Relaxed structures: GaBO3

One point defect at a time was put into GaBO3: B vacancy; O vacancy. The perfect cell has 40 atoms. Its lattice was held, and the atoms relaxed.

A neutral O vacancy in GaBO3 (R-3c), 40-atom cell, relaxed in PBE (VASP):
39
Lattice="4.6324 -2.6745 4.8102 0 5.349 4.8102 -4.6324 -2.6745 4.8102" pbc="T T T"
Ga -2.307 -1.327 2.44
O 0.708 -1.177 3.573
O -1.389 0.023 3.633
B -0.004 0.007 3.621
O 0.674 1.229 3.633
Ga 4.628 -2.66 4.827
Ga 2.31 1.343 4.829
O -3.038 -2.532 5.991
O -0.953 -1.39 5.97
B -2.32 -1.342 5.975
O 3.699 -1.308 6.049
O -3.014 -0.13 6.01
O 1.603 -0.133 6.029
O -0.7 1.469 6.027
B -0.004 2.67 6.035
O -0.695 3.869 6.009
O 1.638 -2.527 6.109
B 2.313 -1.331 6.064
O 1.382 2.646 6.075
Ga -0.088 -0.135 7.071
Ga -2.311 -3.96 7.189
Ga 4.623 0.02 7.233
O 0.682 -3.855 8.437
O -1.4 -2.654 8.428
B -0.015 -2.657 8.424
O 0.664 -1.441 8.423
O -1.591 0.143 8.418
O -3.692 1.333 8.437
B -2.298 1.344 8.407
O -1.592 2.528 8.384
O 2.989 2.59 8.442
O 2.84 0.228 8.474
B 2.217 1.451 8.561
Ga 0.268 2.397 9.381
Ga 2.279 -1.318 9.634
O 1.364 0.004 10.845
O -0.7 1.193 10.821
O -0.711 -1.21 10.858
B -0.022 -0.006 10.859
